Relaxed structures: Zr4V3N7

The amount of S in Zr4V3N7 was varied, by putting it in place of one N atom (site 7 of 7) in cells of 42 and 14 atoms. In each cell the atoms and the lattice relaxed.

S substituting for N (site 7 of 7) in Zr4V3N7 (R3m), 4.76% S, spin-polarized, relaxed in r2SCAN (doubtful):
42
Lattice="0.0084 5.5426 0.003 4.8127 2.7786 0.006 -1.621 -0.9359 -17.6316" pbc="T T T"
Zr 1.742 1.006 -16.753
Zr -0.008 3.512 -16.74
Zr 3.046 3.78 -16.737
N 1.595 2.766 -15.292
N 3.202 5.541 -15.289
S -0.009 -0.005 -15.236
Zr 3.042 1.756 -13.767
Zr -0.003 2.02 -13.765
Zr 1.756 4.53 -13.762
N 1.566 0.904 -12.406
N -0.005 3.724 -12.406
N 3.231 3.677 -12.403
Zr -0.007 -0.004 -11.133
Zr 1.599 2.766 -11.049
Zr 3.204 5.544 -11.046
N -0.008 1.843 -9.821
N 3.197 1.846 -9.815
N 1.601 4.615 -9.818
V 1.592 0.919 -8.654
V -0.007 3.69 -8.658
V 3.2 3.692 -8.655
N -0.015 -0.009 -7.468
N 1.593 2.765 -7.468
N 3.2 5.539 -7.465
Zr -0.01 1.838 -6.204
Zr 3.186 1.84 -6.201
Zr 1.595 4.615 -6.201
N 1.59 0.918 -4.955
N -0.001 3.669 -4.946
N 3.185 3.708 -4.943
V -0.036 -0.021 -3.77
V 1.624 2.748 -3.655
V 3.201 5.575 -3.652
N 0.037 1.845 -2.656
N 3.169 1.83 -2.65
N 1.625 4.652 -2.653
V 0.029 3.705 -1.617
V 3.231 3.716 -1.614
V 1.605 0.927 -1.38
N 0.06 0.035 -0.318
N 1.609 2.72 -0.316
N 3.168 5.576 -0.313

S substituting for N (site 7 of 7) in Zr4V3N7 (R3m), 4.76% S, spin-polarized, relaxed in PBEsol:
42
Lattice="-0.0013 5.43 -0.0004 4.7006 2.7139 -0.0007 -1.5649 -0.9035 -17.5107" pbc="T T T"
Zr 1.723 0.995 -16.659
Zr 0 3.441 -16.657
Zr 2.979 3.71 -16.658
S 0.001 0 -15.186
N 1.568 2.716 -15.138
N 3.134 5.43 -15.139
Zr 3.023 1.745 -13.657
Zr 0.003 1.939 -13.657
Zr 1.679 4.463 -13.657
N 1.538 0.888 -12.311
N 3.163 3.603 -12.31
N 0 3.654 -12.31
Zr 0.002 0.001 -11.004
Zr 1.567 2.713 -10.982
Zr 3.132 5.431 -10.982
N -0.002 1.806 -9.678
N 3.142 1.814 -9.678
N 1.562 4.525 -9.678
V 1.582 0.914 -8.556
V 0 3.603 -8.563
V 3.119 3.629 -8.563
N 0.001 0 -7.45
N 1.568 2.715 -7.446
N 3.134 5.43 -7.447
Zr 0.002 1.81 -6.166
Zr 3.134 1.809 -6.167
Zr 1.567 4.527 -6.166
N 0.002 3.619 -4.851
N 3.134 3.622 -4.851
N 1.568 0.905 -4.847
V -0.044 -0.025 -3.708
V 1.573 2.761 -3.693
V 3.176 5.412 -3.693
N 0.029 1.793 -2.63
N 3.105 1.793 -2.628
N 1.566 4.559 -2.63
V 0.002 3.62 -1.754
V 3.134 3.622 -1.754
V 1.566 0.904 -1.257
N 0.054 0.031 -0.439
N 1.565 2.653 -0.439
N 3.079 5.459 -0.44

S substituting for N (site 7 of 7) in Zr4V3N7 (R3m), 14.3% S, spin-polarized, relaxed in r2SCAN (doubtful: the cells may be in different spin or electronic states, so their differences needn't come from the stated change):
14
Lattice="3.198 0 0 -1.599 -2.7695 0 0 1.8464 -18.4182" pbc="T T T"
Zr 1.599 0.923 -17.863
S 0 0 -15.948
Zr 1.599 -0.923 -14.03
N 1.599 0.923 -12.679
Zr 0 0 -11.401
N 1.599 -0.923 -10.121
V 0 -1.846 -8.918
N 0 0 -7.759
Zr 1.599 -0.923 -6.485
N 0 -1.846 -5.198
V 0 0 -3.999
N 1.599 -0.923 -2.918
V 0 -1.846 -1.731
N 0 0 -0.67

S substituting for N (site 7 of 7) in Zr4V3N7 (R3m), 14.3% S, spin-polarized, relaxed in PBEsol:
14
Lattice="3.1192 0 0 -1.5596 -2.7013 0 0 1.8009 -18.3569" pbc="T T T"
Zr 1.56 0.9 -17.809
S 0 0 -15.902
Zr 1.56 -0.9 -13.984
N 1.56 0.9 -12.622
Zr 0 0 -11.325
N 1.56 -0.9 -9.999
V 0 -1.801 -8.887
N 0 0 -7.761
Zr 1.56 -0.9 -6.447
N 0 -1.801 -5.123
V 0 0 -4.045
N 1.56 -0.9 -2.916
V 0 -1.801 -1.764
N 0 0 -0.736
